Crystal record: PbAs2S4 (R-3m)

PbAs2S4 was derived from PbBi2S4 (R-3m) by replacing Bi by As.

The geometry is from r2SCAN+rVV10 (VASP, 450 eV cutoff) under symmetry constraints. Single-point runs followed with the hybrid HSE06 (VASP). Values from rev-vdW-DF2 (VASP) follow a separate relaxation.

Computing times, on virtual CPUs of a shared Intel Xeon server
Method | k-points | One run
r2SCAN+rVV10 (VASP) | 8×8×8 | 3.7 min on 2 CPUs
rev-vdW-DF2 (VASP) | 8×8×8 | 2.2 min on 1 CPU
r2SCAN (VASP) | 8×8×8 | 3.3 min on 1 CPU
DD-RSH-CAM (VASP) | 5×5×5 | 8.4 min on 16 CPUs
HSE06 (VASP) | 4×4×4 | 3.3 min on 16 CPUs
RPA@r2SCAN (VASP) | n/a | 61 min on 16 CPUs
One run is the wall time to compute the 7-atom cell from scratch, at fixed geometry with those k-points, plus any analysis of its bands, orbitals and charges, which differs between methods. One run of DD-RSH-CAM (VASP) leaves out the run for its permittivity. Semilocal runs correct the energies, forces and stresses of HSE06 (VASP) for a coarse k-mesh, and a single run's time leaves them out. The RPA's time for a cell covers about twenty starts of its program, on the primitive cell and several k-meshes, which count as one run.

A machine-learned potential finds that this structure, once disturbed, distorts and gains at least 19 meV per atom. Spin-orbit coupling is left out of the properties listed below, though the crystal holds Pb. The formation energy's elemental references include the S8 molecule. The HSE06 k-mesh is coarse, which can put its gap about 0.05 eV off.

The crystal is trigonal (R-3m). Its primitive cell in JSON:
{"lattice_angstrom": [[-1.872, -3.2424, 0.0], [1.872, -3.2424, 0.0], [0.0, 2.1616, 12.5593]], "species": ["S", "S", "S", "S", "Pb", "As", "As"], "fractional": [[0.1287, 0.1287, 0.386], [0.8713, 0.8713, 0.614], [0.2819, 0.2819, 0.8457], [0.7181, 0.7181, 0.1543], [0.0, 0.0, 0.0], [0.4282, 0.4282, 0.2847], [0.5718, 0.5718, 0.7153]]}

Property | r2SCAN+rVV10 | HSE06 | rev-vdW-DF2
Band gap (eV) | 1.06 | 1.38 | 0.76
Formation energy (eV/atom) | −0.244 | n/a | −0.291
Volume per atom (Å³) | 21.78 | n/a | 21.88
Bulk modulus (GPa) | 43 | n/a | 43

In r2SCAN+rVV10 the valence edge is mainly S p; the conduction edge is mainly As p and S s. Local-orbital LDA in the program SIESTA disagrees on the band gap, giving 0.33 eV.

At 0 K, rev-vdW-DF2 finds no imaginary vibration at the zone centre. The RPA's numerical error is about 5 meV per atom in a crystal with a clear gap and 15 in one without, or at times three times that, so it doesn't resolve smaller differences. In RPA@r2SCAN (VASP), at the r2SCAN+rVV10 geometry, this crystal's formation energy from the elements is −0.250 eV/atom.